Relaxed structures: HgAsP

The outermost plane of P on both faces of a (11-20) film of HgAsP was replaced by N, Sb or Bi. The film has 15 atoms in its cell. They relaxed, at the in-plane lattice that an earlier step gave it.

A (11-20) film of HgAsP, about 9 Å thick (on the ordered crystal's own axes), relaxed in PBEsol:
15
Lattice="7.3667 -0.0284 0 -1.5404 5.6703 0 0 0 19.9831" pbc="T T F"
As 1.514 4.927 6.3
P 2.12 1.305 6.646
Hg -1.031 3.913 7.188
As 3.669 2.454 7.964
P 2.071 4.127 8.405
Hg 0.248 0.991 8.515
P 3.059 1.329 9.992
Hg -0.353 3.659 9.992
As 3.294 5.454 9.992
Hg 0.248 0.991 11.468
P 2.071 4.127 11.578
As 3.669 2.454 12.019
Hg -1.031 3.913 12.795
P 2.12 1.305 13.337
As 1.514 4.927 13.683

A (11-20) film of HgAsP, about 9 Å thick (on the ordered crystal's own axes), with N for the outermost P, relaxed in PBEsol:
15
Lattice="7.3667 -0.0284 0 -1.5404 5.6703 0 0 0 20.3821" pbc="T T F"
As 1.701 5.041 6.572
N 3.212 1.067 6.949
Hg -1.092 4.554 7.22
As 3.75 2.116 8.315
P 1.908 3.65 8.535
Hg -0.338 1.47 8.609
P 2.815 0.935 10.191
Hg -0.91 4.196 10.191
As 2.993 4.946 10.191
Hg -0.338 1.47 11.773
P 1.908 3.65 11.847
As 3.75 2.116 12.067
Hg -1.092 4.554 13.162
N 3.212 1.067 13.433
As 1.701 5.041 13.81

A (11-20) film of HgAsP, about 9 Å thick (on the ordered crystal's own axes), with N for the outermost P, relaxed in r2SCAN:
15
Lattice="7.3667 -0.0284 0 -1.5404 5.6703 0 0 0 20.3821" pbc="T T F"
As 1.778 5.153 6.544
N 3.158 1.153 6.946
Hg -1.138 4.284 6.964
As 3.713 2.201 8.309
Hg -0.29 1.302 8.418
P 1.941 3.789 8.505
P 2.805 1.022 10.191
Hg -0.937 4.032 10.191
As 2.989 5.057 10.191
P 1.941 3.789 11.878
Hg -0.29 1.302 11.964
As 3.713 2.201 12.073
N 3.158 1.153 13.436
Hg -1.138 4.284 13.418
As 1.778 5.153 13.838

A (11-20) film of HgAsP, about 9 Å thick (on the ordered crystal's own axes), with Sb for the outermost P, relaxed in PBEsol:
15
Lattice="7.3667 -0.0284 0 -1.5404 5.6703 0 0 0 20.3821" pbc="T T F"
As 1.662 4.75 6.432
Sb 1.95 1.375 6.585
Hg -0.958 3.82 7.37
As 3.696 2.529 8.24
P 2.091 4.184 8.6
Hg 0.118 0.958 8.755
P 3.035 1.328 10.191
Hg -0.29 3.783 10.191
As 3.317 5.53 10.191
Hg 0.118 0.958 11.627
P 2.091 4.184 11.782
As 3.696 2.529 12.142
Hg -0.958 3.82 13.012
Sb 1.95 1.375 13.797
As 1.662 4.75 13.95

A (11-20) film of HgAsP, about 9 Å thick (on the ordered crystal's own axes), with Sb for the outermost P, relaxed in r2SCAN:
15
Lattice="7.3667 -0.0284 0 -1.5404 5.6703 0 0 0 20.3821" pbc="T T F"
As 1.886 4.84 6.4
Sb 2.056 1.358 6.527
Hg 6.315 3.783 7.063
As 3.676 2.509 8.288
P 2.108 4.194 8.55
Hg 0.054 0.933 8.653
P 2.957 1.305 10.191
Hg -0.472 3.757 10.191
As 3.24 5.52 10.191
Hg 0.054 0.933 11.73
P 2.108 4.194 11.832
As 3.676 2.509 12.094
Hg 6.315 3.783 13.319
Sb 2.056 1.358 13.855
As 1.886 4.84 13.982

A (11-20) film of HgAsP, about 9 Å thick (on the ordered crystal's own axes), with Bi for the outermost P, relaxed in PBEsol:
15
Lattice="7.3667 -0.0284 0 -1.5404 5.6703 0 0 0 20.3821" pbc="T T F"
Bi 2.323 1.409 6.29
As 2.826 5.126 6.479
Hg 6.903 0.406 7.024
Hg -0.782 3.389 7.439
As 3.514 2.534 8.467
P 1.996 4.293 8.472
P 2.554 1.266 10.191
Hg -1.151 4.643 10.191
As 2.949 5.593 10.191
As 3.514 2.534 11.915
P 1.996 4.293 11.91
Hg -0.782 3.389 12.943
Hg 6.903 0.406 13.359
As 2.826 5.126 13.903
Bi 2.323 1.409 14.092

A (11-20) film of HgAsP, about 9 Å thick (on the ordered crystal's own axes), with Bi for the outermost P, relaxed in r2SCAN:
15
Lattice="7.3667 -0.0284 0 -1.5404 5.6703 0 0 0 20.3821" pbc="T T F"
Bi 2.394 1.464 6.19
As 2.84 5.159 6.43
Hg 6.954 0.432 6.848
Hg -0.83 3.39 7.152
P 1.99 4.344 8.422
As 3.46 2.559 8.458
P 2.497 1.303 10.191
Hg -1.091 4.189 10.191
As 2.893 5.628 10.191
As 3.46 2.559 11.924
P 1.99 4.344 11.961
Hg -0.83 3.39 13.23
Hg 6.954 0.432 13.534
As 2.84 5.159 13.953
Bi 2.394 1.464 14.192
